Relaxed structures: CuGaAl

One point defect at a time was put into CuGaAl: Cu-on-Al antisite; Ga vacancy. The perfect cell has 24 atoms. Its lattice was held, and the atoms relaxed.

CuGaAl (P4/nmm), relaxed in r2SCAN+SOC:
{"group": "P4/nmm", "origin": 2, "cell": {"a": 4.074, "c": 5.679}, "sites": [["Al", "2b", 0.25, 0.75, 0.5], ["Cu", "2c", 0.25, 0.25, 0.2526], ["Ga", "2a", 0.25, 0.75, 0]]}

A neutral Cu-on-Al antisite in CuGaAl (P4/nmm), 24-atom cell, relaxed in r2SCAN:
{"group": "I-4m2", "cell": {"a": 8.149, "c": 11.356}, "sites": [["Al", "2a", 0, 0, 0], ["Al", "4f", 0, 0.5, 0.5], ["Al", "8g", 0.2452, 0.2452, 0.5], ["Cu", "2b", 0, 0, 0.5], ["Cu", "8i", 0, 0.2498, 0.1233], ["Cu", "8i", 0, 0.2518, 0.6255], ["Ga", "2c", 0, 0.5, 0.25], ["Ga", "2d", 0, 0.5, 0.75], ["Ga", "4e", 0, 0, 0.2543], ["Ga", "8h", 0.2489, 0.2511, 0.25]]}

A neutral Cu-on-Al antisite in CuGaAl (P4/nmm), 24-atom cell, relaxed in PBEsol:
{"group": "I-4m2", "cell": {"a": 8.139, "c": 11.331}, "sites": [["Al", "2a", 0, 0, 0], ["Al", "4f", 0, 0.5, 0.5], ["Al", "8g", 0.2445, 0.2445, 0.5], ["Cu", "2b", 0, 0, 0.5], ["Cu", "8i", 0, 0.2496, 0.1234], ["Cu", "8i", 0, 0.2519, 0.6257], ["Ga", "2c", 0, 0.5, 0.25], ["Ga", "2d", 0, 0.5, 0.75], ["Ga", "4e", 0, 0, 0.2552], ["Ga", "8h", 0.249, 0.251, 0.25]]}

A neutral Cu-on-Al antisite in CuGaAl (P4/nmm), 24-atom cell, relaxed in r2SCAN+SOC:
{"group": "I-4m2", "cell": {"a": 8.148, "c": 11.357}, "sites": [["Al", "2a", 0, 0, 0], ["Al", "4f", 0, 0.5, 0.5], ["Al", "8g", 0.2453, 0.2453, 0.5], ["Cu", "2b", 0, 0, 0.5], ["Cu", "8i", 0, 0.2498, 0.1233], ["Cu", "8i", 0, 0.2518, 0.6255], ["Ga", "2c", 0, 0.5, 0.25], ["Ga", "2d", 0, 0.5, 0.75], ["Ga", "4e", 0, 0, 0.2543], ["Ga", "8h", 0.2488, 0.2512, 0.25]]}

A neutral Ga vacancy in CuGaAl (P4/nmm), 24-atom cell, relaxed in r2SCAN:
{"group": "I-4m2", "cell": {"a": 8.149, "c": 11.356}, "sites": [["Al", "2c", 0, 0.5, 0.25], ["Al", "2d", 0, 0.5, 0.75], ["Al", "4e", 0, 0, 0.2486], ["Al", "8h", 0.249, 0.251, 0.25], ["Cu", "8i", 0, 0.2499, 0.3743], ["Cu", "8i", 0, 0.2518, 0.8735], ["Ga", "2b", 0, 0, 0.5], ["Ga", "4f", 0, 0.5, 0.0009], ["Ga", "8g", 0.2472, 0.2472, 0]]}

A neutral Ga vacancy in CuGaAl (P4/nmm), 24-atom cell, relaxed in PBEsol:
{"group": "I-4m2", "cell": {"a": 8.139, "c": 11.331}, "sites": [["Al", "2c", 0, 0.5, 0.25], ["Al", "2d", 0, 0.5, 0.75], ["Al", "4e", 0, 0, 0.2476], ["Al", "8h", 0.2492, 0.2508, 0.25], ["Cu", "8i", 0, 0.2497, 0.3745], ["Cu", "8i", 0, 0.2514, 0.874], ["Ga", "2b", 0, 0, 0.5], ["Ga", "4f", 0, 0.5, 0.0008], ["Ga", "8g", 0.2466, 0.2466, 0]]}

A neutral Ga vacancy in CuGaAl (P4/nmm), 24-atom cell, relaxed in r2SCAN+SOC:
{"group": "I-4m2", "cell": {"a": 8.148, "c": 11.357}, "sites": [["Al", "2c", 0, 0.5, 0.25], ["Al", "2d", 0, 0.5, 0.75], ["Al", "4e", 0, 0, 0.2487], ["Al", "8h", 0.249, 0.251, 0.25], ["Cu", "8i", 0, 0.25, 0.3743], ["Cu", "8i", 0, 0.2518, 0.8735], ["Ga", "2b", 0, 0, 0.5], ["Ga", "4f", 0, 0.5, 0.0008], ["Ga", "8g", 0.2472, 0.2472, 0]]}
